Monoclinic AuSn2Bi3 from first principles

AuSn2Bi3 was built from AgSn2As3 (Cc) by replacing As by Bi, then replacing Ag by Au.

r2SCAN: meta-GGA DFT, gave the structure
HSE06: hybrid DFT, relaxed for itself
PBEsol: plane-wave DFT, relaxed for itself
PET-MAD-S 1.6: machine-learned potential, relaxed for itself

Computing times, on virtual CPUs of a shared Intel Xeon server
Method | k-points | One run
r2SCAN | 5×5×4 | 3.6 min on 2 CPUs
PBEsol | 5×5×4 | 2.7 min on 2 CPUs
r2SCAN+rVV10 | 5×5×4 | 3 min on 2 CPUs
HSE06 | 5×5×4 | 3.2 min on 12 CPUs
HISS | 5×5×4 | 3.4 min on 12 CPUs
PET-MAD-S 1.6 | n/a | under 1 s on 1 CPU
One run is the wall time to compute the 12-atom cell from scratch, at fixed geometry with those k-points, plus any analysis of its bands, orbitals and charges, which differs between methods.

HSE06 tends to make a metal's bands too wide and its moments too large, so a GGA is often nearer to measurement. The density of states is a broadened average over interpolated bands, and can be 20% or more from the value at the Fermi level itself.

{"space_group": "Cc (No. 9)", "abc_angstrom": [8.132, 14.256, 8.173], "angles": [90, 109.24, 90], "sites": [["Bi", "4a", 0.1405, 0.4164, 0.3673], ["Bi", "4a", 0.0994, 0.2462, 0.8654], ["Bi", "4a", 0.0947, 0.0715, 0.3643], ["Au", "4a", 0.0086, 0.0882, 0.0133], ["Sn", "4a", 0.486, 0.7499, 0.4792], ["Sn", "4a", 0.4765, 0.0781, 0.4833]]}

Property | r2SCAN | HSE06 | PBEsol | PET-MAD-S 1.6
Formation energy (eV/atom) | 0.108 | 0.098 | 0.134 | 0.115
Volume per atom (Å³) | 37.27 | 37.04 | 36.57 | 37.76
Bulk modulus (GPa) | n/a | n/a | n/a | 37
Density of states within 0.4 eV of E_F (states/eV per atom) | 0.22 | 0.17 | 0.26 | n/a

It has no band gap in r2SCAN. It has none in HSE06 or HISS either.

At 0 K, r2SCAN finds no imaginary vibration at the zone centre. In r2SCAN it is unstable against its elements.